Relaxed structures: InB2N3

In InB2N3, every N atom was replaced by P, As or Sb. Each began in the structure of InB2N3, and the atoms and the lattice relaxed within its symmetry.

InB2N3 (Fmm2), unstable to distortion according to a learned potential, relaxed in LDA (SIESTA):
{"group": "Fmm2", "cell": {"a": 6.091, "b": 8.473, "c": 4.874}, "sites": [["B", "8c", 0, 0.1686, 0.1674], ["In", "4a", 0, 0, 0.6645], ["N", "4a", 0, 0, 0.0817], ["N", "8c", 0, 0.2069, 0.4594]]}

InB2P3 (Fmm2), unstable to distortion according to a learned potential, relaxed in LDA (SIESTA):
{"group": "Fmm2", "cell": {"a": 6.582, "b": 10.643, "c": 6.071}, "sites": [["B", "8c", 0, 0.1669, 0.1686], ["In", "4a", 0, 0, 0.6623], ["P", "4a", 0, 0, 0.0598], ["P", "8c", 0, 0.1969, 0.4702]]}

InB2As3 (Fmm2), unstable to distortion according to a learned potential, relaxed in rev-vdW-DF2 (VASP):
{"group": "Fmm2", "cell": {"a": 7.104, "b": 11.202, "c": 6.395}, "sites": [["As", "4a", 0, 0, 0.0579], ["As", "8c", 0, 0.1959, 0.4712], ["B", "8c", 0, 0.167, 0.1686], ["In", "4a", 0, 0, 0.6625]]}

InB2As3 (Fmm2), unstable to distortion according to a learned potential, relaxed in LDA (SIESTA):
{"group": "Fmm2", "cell": {"a": 6.797, "b": 11.132, "c": 6.333}, "sites": [["As", "4a", 0, 0, 0.0574], ["As", "8c", 0, 0.1957, 0.4716], ["B", "8c", 0, 0.167, 0.1688], ["In", "4a", 0, 0, 0.6617]]}

InB2Sb3 (Fmm2), unstable to distortion according to a learned potential, relaxed in LDA (SIESTA):
{"group": "Fmm2", "cell": {"a": 5.611, "b": 14.712, "c": 6.074}, "sites": [["B", "8c", 0, 0.1688, 0.8809], ["In", "4a", 0, 0, 0.3445], ["Sb", "4a", 0, 0, 0.8762], ["Sb", "8c", 0, 0.1861, 0.5088]]}
